Relaxed structures: Cu2TeS

In Cu2TeS, a fraction x of the Te atoms was replaced by Se. Every composition used one cell of 16 atoms with 4 of these sites, and the atoms and the lattice relaxed.

Cu2TeS (P21), relaxed in PBEsol:
{"group": "P2_1", "cell": {"a": 4.007, "b": 7.926, "c": 5.344, "beta": 111.95}, "sites": [["Cu", "2a", 0.1088, 0.0094, 0.2186], ["Cu", "2a", 0.3005, 0.6764, 0.6], ["S", "2a", 0.3015, 0.157, 0.6047], ["Te", "2a", 0.4781, 0.9135, 0.9565]]}

Cu8Te3SeS4 (P1), relaxed in r2SCAN:
16
Lattice="2.0143 4.9768 0.0709 -6.0367 4.9744 0.0705 4.0258 0.1134 8.0296" pbc="T T T"
Se -4.018 4.642 0.695
Te -0.004 4.695 0.692
Cu -1.998 8.14 2.648
Cu -0.012 3.077 2.68
S 2.03 2.127 2.802
S -0.016 7.059 2.902
Cu -2.016 3.978 4.045
Cu 2.017 4.052 3.957
Te 2.016 0.386 4.637
Te -0.004 5.318 4.776
Cu 0.024 7.172 6.594
Cu 1.996 1.954 6.699
S 0.026 3.029 6.913
S 4.009 2.999 6.887
Cu 4.158 1.039 7.997
Cu 1.878 6.032 8.065

Cu4TeSeS2 (P1), relaxed in r2SCAN:
16
Lattice="2.0008 4.9407 -0.0509 -5.9817 4.9324 -0.0586 3.9987 -0.0792 7.932" pbc="T T T"
Cu -1.857 5.929 -0.044
Se -0.003 4.549 0.524
Te -3.986 4.68 0.615
Cu -2.007 7.748 2.346
Cu 0.034 3.119 2.481
S 0.047 6.981 2.662
S 1.966 2.007 2.783
Cu -2.114 3.984 3.825
Cu 2.141 3.944 3.912
Te 0.009 5.203 4.506
Se 2.003 0.291 4.616
Cu 2.016 1.909 6.362
Cu 0.004 6.699 6.579
S 0.003 2.814 6.723
S 4.001 2.824 6.772
Cu 3.857 0.862 7.888

Cu8TeSe3S4 (P1), relaxed in r2SCAN:
16
Lattice="2.0112 4.8545 -0.0352 -5.9517 4.821 -0.0411 3.9867 -0.0403 7.8905" pbc="T T T"
Cu -0.147 0.976 0.013
Se 0.012 4.466 0.566
Te -3.973 4.555 0.61
Cu 0.02 2.854 2.339
Cu -1.951 7.639 2.4
S 0.056 6.834 2.794
S 2.002 2.001 2.86
Cu -1.946 3.944 3.921
Cu 2.039 3.934 4.013
Se 0.036 5.148 4.49
Se 2.012 0.304 4.565
Cu 2.011 1.956 6.284
Cu 0.001 6.6 6.381
S -0.02 2.774 6.648
S 3.995 2.828 6.705
Cu 2.133 5.759 7.842

Cu2SeS (P21), relaxed in PBEsol:
{"group": "P2_1", "cell": {"a": 3.899, "b": 7.53, "c": 5.136, "beta": 112.27}, "sites": [["Cu", "2a", 0.1066, 0.0104, 0.2135], ["Cu", "2a", 0.2982, 0.3042, 0.5966], ["S", "2a", 0.3039, 0.8477, 0.6081], ["Se", "2a", 0.4759, 0.0814, 0.952]]}
